Relaxed structures: In2Al5Sb7

One point defect at a time was put into In2Al5Sb7: In vacancy; Sb-on-In antisite; Cu interstitial. The perfect cell has 28 atoms. Its lattice was held, and the atoms relaxed.

A neutral In vacancy in In2Al5Sb7 (I-4m2), 28-atom cell, spin-polarized, relaxed in r2SCAN:
27
Lattice="-4.4419 4.4419 0 -4.4419 -4.4419 0 2.2209 2.2209 21.9879" pbc="T T T"
Al -2.221 2.221 0.044
Al -2.221 -2.221 0.078
Sb -6.663 -0.022 1.587
Sb -2.221 0.022 1.587
Al -4.442 0 3.153
Al 0 0 3.152
Sb -4.241 -2.221 4.666
Sb -4.642 2.221 4.666
In -2.221 2.221 6.248
Sb -2.221 -0.195 7.847
Sb -6.663 0.195 7.847
Al -4.442 0 9.358
Al 0 0 9.359
Sb -4.42 2.221 10.925
Sb -0.022 2.221 10.925
Al -2.221 -2.221 12.436
Al -2.221 2.221 12.472
Sb -2.22 -0.009 13.977
Sb -2.222 4.451 13.977
In -4.442 0 15.711
In 0 0 15.716
Sb -4.44 2.218 17.451
Sb -0.002 2.223 17.451
Al -2.221 -2.221 18.97
Al -2.221 2.221 18.973
Sb -2.213 -0.001 20.507
Sb -2.229 4.443 20.507

A neutral In vacancy in In2Al5Sb7 (I-4m2), 28-atom cell, spin-polarized, relaxed in PBEsol (doubtful):
27
Lattice="-4.4281 4.4281 0 -4.4281 -4.4281 0 2.2141 2.2141 21.8632" pbc="T T T"
Al -2.214 2.214 0.079
Al -2.214 -2.214 0.16
Sb -6.642 -0.043 1.659
Sb -2.215 0.043 1.659
Al -4.428 0 3.235
Al 0 0 3.234
Sb -4.071 -2.214 4.774
Sb -4.785 2.214 4.774
In -2.214 2.214 6.227
Sb -2.214 -0.366 7.666
Sb -6.643 0.366 7.666
Al -4.428 0 9.205
Al 0 0 9.207
Sb -4.383 2.213 10.781
Sb -0.045 2.215 10.781
Al -2.214 -2.214 12.281
Al -2.214 2.214 12.368
Sb -2.21 -0.021 13.861
Sb -2.218 4.45 13.861
In -4.428 0 15.598
In 0 0 15.611
Sb -4.424 2.208 17.347
Sb -0.004 2.221 17.347
Al -2.214 -2.214 18.877
Al -2.214 2.214 18.885
Sb -2.194 -0.002 20.429
Sb -2.234 4.43 20.429

A neutral Sb-on-In antisite in In2Al5Sb7 (I-4m2), 28-atom cell, relaxed in r2SCAN:
28
Lattice="-4.4419 4.4419 0 -4.4419 -4.4419 0 2.2209 2.2209 21.9879" pbc="T T T"
Sb -6.663 0.021 1.443
Sb -2.22 -0.021 1.443
Al -4.442 0 2.943
Al 0 0 2.944
Sb -4.532 -2.221 4.413
Sb -4.351 2.221 4.413
Sb -2.221 -2.221 6.256
In -2.221 2.221 6.256
Sb -6.662 -0.09 8.099
Sb -2.221 0.09 8.099
Al -4.442 0 9.57
Al 0 0 9.568
Sb -4.421 -2.222 11.07
Sb -4.463 2.222 11.07
Al -2.221 -2.221 12.598
Al -2.221 2.221 12.551
Sb -2.224 0.012 14.053
Sb -2.217 4.43 14.053
In 0 0 15.745
In -4.442 0 15.757
Sb -4.445 2.226 17.449
Sb 0.003 2.216 17.449
Al -2.221 -2.221 18.933
Al -2.221 2.221 18.926
Sb -2.232 0.002 20.43
Sb -2.21 4.44 20.43
Al 0 0 21.906
Al -4.442 0 21.951

A neutral Sb-on-In antisite in In2Al5Sb7 (I-4m2), 28-atom cell, relaxed in PBEsol:
28
Lattice="-4.4281 4.4281 0 -4.4281 -4.4281 0 2.2141 2.2141 21.8632" pbc="T T T"
Sb -6.643 0.022 1.439
Sb -2.213 -0.022 1.439
Al -4.428 0 2.93
Al 0 0 2.932
Sb -4.517 -2.214 4.396
Sb -4.339 2.214 4.396
Sb -2.214 -2.214 6.221
In -2.214 2.214 6.221
Sb -6.641 -0.088 8.046
Sb -2.215 0.088 8.046
Al -4.428 0 9.513
Al 0 0 9.51
Sb -4.405 -2.215 11.004
Sb -4.451 2.215 11.004
Al -2.214 -2.214 12.529
Al -2.214 2.214 12.475
Sb -2.218 0.014 13.975
Sb -2.21 4.414 13.975
In -4.428 0 15.668
In 0 0 15.654
Sb -4.432 2.22 17.346
Sb 0.004 2.208 17.346
Al -2.214 -2.214 18.825
Al -2.214 2.214 18.817
Sb -2.228 0.002 20.315
Sb -2.2 4.426 20.315
Al -4.428 0 21.832
Al 0 0 21.779

A neutral Cu interstitial in In2Al5Sb7 (I-4m2), 28-atom cell, relaxed in r2SCAN:
29
Lattice="-4.4419 4.4419 0 -4.4419 -4.4419 0 2.2209 2.2209 21.9879" pbc="T T T"
Sb -2.28 -0.06 1.464
Sb -6.721 -0.046 1.469
Al -4.491 -0.058 2.983
Al -0.055 -0.048 2.981
Sb -4.471 -2.275 4.478
Sb -4.466 2.169 4.469
In -6.68 2.158 6.182
In -2.243 2.178 6.188
Sb -6.639 -0.051 7.909
Sb -2.205 -0.055 7.878
Al -4.399 -0.053 9.397
Al -4.43 4.389 9.38
Sb -4.398 2.177 10.902
Sb 0.043 2.159 10.902
Al -6.613 2.115 12.415
Al -2.171 2.221 12.416
Sb -2.152 -0.053 13.817
Sb -2.007 4.389 13.997
In -4.366 4.389 15.511
In -4.158 -0.053 15.793
Sb -0.161 2.091 17.369
Sb -4.602 2.245 17.37
Cu -1.936 -0.053 17.66
Al -2.401 -2.265 18.883
Al -2.4 2.159 18.883
Sb -2.291 4.389 20.401
Sb -2.324 -0.053 20.47
Al -0.059 -0.054 21.933
Al -0.107 4.39 21.964

A neutral Cu interstitial in In2Al5Sb7 (I-4m2), 28-atom cell, relaxed in PBEsol:
29
Lattice="-4.4281 4.4281 0 -4.4281 -4.4281 0 2.2141 2.2141 21.8632" pbc="T T T"
Sb -2.276 -0.064 1.453
Sb -6.703 -0.041 1.46
Al -4.48 -0.058 2.966
Al -0.059 -0.047 2.963
Sb -4.449 2.163 4.446
Sb -4.457 -2.268 4.457
In -6.657 2.148 6.146
In -2.236 2.174 6.156
Sb -2.196 -0.055 7.828
Sb -6.611 -0.05 7.866
Al -4.415 4.376 9.324
Al -4.377 -0.054 9.351
Sb 0.047 2.148 10.845
Sb -4.38 2.175 10.844
Al -6.588 2.095 12.35
Al -2.161 2.228 12.352
Sb -2.139 -0.053 13.73
Sb -1.948 4.376 13.943
In -4.331 4.375 15.394
In -4.092 -0.053 15.744
Sb -0.195 2.064 17.259
Sb -4.622 2.259 17.26
Cu -1.942 -0.053 17.559
Al -2.43 -2.265 18.771
Al -2.429 2.16 18.771
Sb -2.325 -0.053 20.342
Sb -2.281 4.376 20.283
Al -0.062 -0.055 21.797
Al -0.108 4.377 21.842
